Relaxed structures: In2Ga3As5

In In2Ga3As5, one In atom in 6 (site 2 of 2) was replaced by Zn, Cd or Pb. All runs used one cell of 30 atoms, in which the atoms and the lattice relaxed.

In2Ga3As5 (Cm), relaxed in r2SCAN (VASP):
{"group": "Cm", "cell": {"a": 7.155, "b": 4.133, "c": 17.08, "beta": 98.03}, "sites": [["As", "2a", 0.0452, 0, 0.1354], ["As", "2a", 0.1485, 0.5, 0.9454], ["As", "2a", 0.2516, 0, 0.7545], ["As", "2a", 0.3545, 0.5, 0.5637], ["As", "2a", 0.4495, 0, 0.3488], ["Ga", "2a", 0.1001, 0.5, 0.8002], ["Ga", "2a", 0.203, 0, 0.6094], ["Ga", "2a", 0.4971, 0.5, 0.991], ["In", "2a", 0.3025, 0.5, 0.4077], ["In", "2a", 0.398, 0, 0.1938]]}

In2Ga3As5 (Cm), relaxed in PBEsol (VASP):
{"group": "Cm", "cell": {"a": 7.142, "b": 4.127, "c": 17.089, "beta": 98.01}, "sites": [["As", "2a", 0.0507, 0.5, 0.6511], ["As", "2a", 0.1455, 0, 0.4361], ["As", "2a", 0.2485, 0.5, 0.2457], ["As", "2a", 0.3515, 0, 0.0548], ["As", "2a", 0.455, 0.5, 0.8648], ["Ga", "2a", 0.003, 0, 0.0096], ["Ga", "2a", 0.2969, 0.5, 0.3908], ["Ga", "2a", 0.3999, 0, 0.2], ["In", "2a", 0.1017, 0.5, 0.8057], ["In", "2a", 0.1972, 0, 0.5914]]}

Zn substituting for In (site 2 of 2) in In2Ga3As5 (Cm), 1 in 6, relaxed in r2SCAN (VASP):
30
Lattice="-0.0021 7.1089 0.0124 6.1533 3.5526 0.0247 -2.1018 -1.2135 -16.8104" pbc="T T T"
Ga -0.043 2.35 -16.659
Ga 4.067 2.348 -16.645
Ga 2.012 5.897 -16.647
As 2.007 1.159 -15.883
As -0.043 4.715 -15.874
As 4.06 4.714 -15.862
Ga 2.011 1.161 -13.42
Ga -0.037 4.717 -13.414
Ga 4.064 4.718 -13.402
As -0.045 -0.026 -12.651
As 2.012 3.527 -12.641
As 4.058 7.088 -12.628
Ga -0.062 -0.036 -10.181
Ga 2.04 3.515 -10.171
Ga 4.062 7.118 -10.159
As -0.043 2.347 -9.444
As 2.009 5.898 -9.431
As 4.06 2.344 -9.324
Zn 4.084 2.358 -6.867
In -0.021 2.361 -6.798
In 2.032 5.911 -6.785
As 2.145 1.239 -5.923
As 4.075 4.578 -5.911
As -0.153 4.797 -5.923
In 2.057 1.188 -3.322
In -0.006 4.743 -3.326
In 4.102 4.732 -3.314
As -0.002 -0.001 -2.299
As 2.039 3.554 -2.288
As 4.095 7.098 -2.276

Zn substituting for In (site 2 of 2) in In2Ga3As5 (Cm), 1 in 6, relaxed in PBEsol (VASP):
30
Lattice="-0.0026 7.0946 0.0136 6.1402 3.545 0.0273 -2.1027 -1.214 -16.761" pbc="T T T"
Ga -0.048 2.342 -16.608
Ga 4.054 2.34 -16.591
Ga 2.002 5.882 -16.595
As 1.998 1.153 -15.836
As -0.048 4.702 -15.825
As 4.045 4.702 -15.812
Ga 2.005 1.157 -13.376
Ga -0.042 4.706 -13.368
Ga 4.052 4.705 -13.355
As -0.047 -0.027 -12.611
As 2.004 3.518 -12.599
As 4.046 7.071 -12.585
Ga -0.062 -0.036 -10.145
Ga 2.035 3.508 -10.133
Ga 4.053 7.102 -10.12
As -0.044 2.342 -9.41
As 2.003 5.886 -9.397
As 4.051 2.339 -9.291
Zn 4.072 2.351 -6.854
In -0.023 2.355 -6.772
In 2.025 5.897 -6.758
As 2.145 1.239 -5.912
As 4.064 4.558 -5.898
As -0.163 4.79 -5.912
In 2.047 1.182 -3.319
In -0.01 4.731 -3.322
In 4.09 4.721 -3.309
As -0.007 -0.004 -2.296
As 2.031 3.543 -2.285
As 4.081 7.082 -2.271

Cd substituting for In (site 2 of 2) in In2Ga3As5 (Cm), 1 in 6, relaxed in r2SCAN (VASP):
30
Lattice="-0.0037 7.1402 0.012 6.178 3.5669 0.024 -2.1087 -1.2174 -16.9391" pbc="T T T"
Ga -0.037 2.359 -16.77
Ga 4.082 2.357 -16.767
Ga 2.02 5.928 -16.758
As 2.021 1.167 -15.995
As -0.045 4.739 -15.998
As 4.078 4.732 -15.986
Ga 2.024 1.168 -13.534
Ga -0.042 4.74 -13.536
Ga 4.08 4.734 -13.524
As -0.036 -0.021 -12.775
As 2.012 3.549 -12.767
As 4.076 7.108 -12.755
Ga -0.045 -0.026 -10.304
Ga 2.028 3.543 -10.3
Ga 4.079 7.125 -10.288
As 4.074 2.352 -9.562
As -0.042 2.358 -9.525
As 2.017 5.925 -9.513
Cd 4.1 2.367 -6.963
In -0.021 2.373 -6.866
In 2.041 5.935 -6.854
As 2.05 1.184 -5.894
As 4.09 4.711 -5.881
As -0.056 4.76 -5.893
In 2.054 1.186 -3.293
In 0.012 4.752 -3.295
In 4.118 4.774 -3.283
As -0.013 -0.007 -2.293
As 2.063 3.563 -2.272
As 4.113 7.145 -2.26

Cd substituting for In (site 2 of 2) in In2Ga3As5 (Cm), 1 in 6, relaxed in PBEsol (VASP):
30
Lattice="-0.0046 7.1329 0.0161 6.1703 3.5625 0.0322 -2.1232 -1.2258 -16.8818" pbc="T T T"
Ga -0.052 2.348 -16.703
Ga 4.063 2.346 -16.695
Ga 2.002 5.914 -16.687
As 2.003 1.156 -15.937
As -0.061 4.725 -15.94
As 4.057 4.718 -15.924
Ga 2.01 1.16 -13.478
Ga -0.059 4.729 -13.481
Ga 4.061 4.718 -13.465
As -0.05 -0.029 -12.727
As 1.993 3.538 -12.716
As 4.056 7.09 -12.7
Ga -0.056 -0.032 -10.258
Ga 2.012 3.533 -10.251
Ga 4.061 7.109 -10.235
As -0.056 2.348 -9.49
As 4.054 2.341 -9.525
As 2.001 5.91 -9.474
Cd 4.089 2.361 -6.945
In -0.026 2.369 -6.842
In 2.034 5.925 -6.826
As 2.049 1.183 -5.878
As 4.078 4.689 -5.86
As -0.075 4.758 -5.876
In 2.051 1.184 -3.282
In 0.012 4.747 -3.286
In 4.112 4.77 -3.27
As -0.016 -0.009 -2.286
As 2.059 3.558 -2.261
As 4.106 7.137 -2.245

Pb substituting for In (site 2 of 2) in In2Ga3As5 (Cm), 1 in 6, relaxed in r2SCAN (VASP):
30
Lattice="0.0011 7.2105 -0.0004 6.2462 3.6062 -0.0008 -2.0804 -1.2011 -16.9702" pbc="T T T"
Ga 0.005 2.405 -16.776
Ga 4.162 2.403 -16.785
Ga 2.087 6.013 -16.777
As 2.086 1.204 -16.035
As 0.002 4.811 -16.044
As 4.168 4.806 -16.045
Ga 2.087 1.205 -13.575
Ga -0.003 4.807 -13.579
Ga 4.162 4.805 -13.58
As 0.002 0.001 -12.835
As 2.079 3.609 -12.832
As 4.166 7.207 -12.833
Ga 0.021 0.012 -10.379
Ga 2.068 3.616 -10.378
Ga 4.167 7.193 -10.378
As 4.168 2.406 -9.707
As 0.003 2.405 -9.6
As 2.086 6.011 -9.601
In 0.002 2.403 -6.968
In 2.083 6.011 -6.969
Pb 4.165 2.405 -6.93
As 2.002 1.156 -5.874
As 0.084 4.76 -5.877
As 4.165 4.903 -5.877
In 2.072 1.196 -3.229
In 0.008 4.8 -3.234
In 4.161 4.817 -3.235
As -0.011 -0.006 -2.277
As 2.089 3.601 -2.271
As 4.164 7.219 -2.272

Pb substituting for In (site 2 of 2) in In2Ga3As5 (Cm), 1 in 6, relaxed in PBEsol (VASP):
30
Lattice="0.0018 7.1965 -0.0007 6.2351 3.5998 -0.0013 -2.0757 -1.1984 -16.9173" pbc="T T T"
Ga 0.007 2.4 -16.72
Ga 4.157 2.4 -16.729
Ga 2.083 6.002 -16.721
As 2.083 1.203 -15.985
As 0.004 4.802 -15.997
As 4.162 4.799 -15.997
Ga 2.082 1.202 -13.528
Ga -0.001 4.798 -13.535
Ga 4.156 4.796 -13.536
As 0.001 0.001 -12.797
As 2.078 3.602 -12.796
As 4.161 7.195 -12.796
Ga 0.018 0.01 -10.344
Ga 2.067 3.612 -10.344
Ga 4.164 7.181 -10.345
As 4.161 2.402 -9.664
As 0.006 2.401 -9.577
As 2.084 6.001 -9.578
In 0.003 2.398 -6.955
In 2.08 6 -6.955
Pb 4.158 2.401 -6.901
As 1.997 1.153 -5.856
As 0.087 4.749 -5.86
As 4.158 4.897 -5.861
In 2.069 1.194 -3.22
In 0.007 4.79 -3.226
In 4.154 4.807 -3.227
As -0.011 -0.006 -2.27
As 2.085 3.595 -2.265
As 4.157 7.205 -2.266
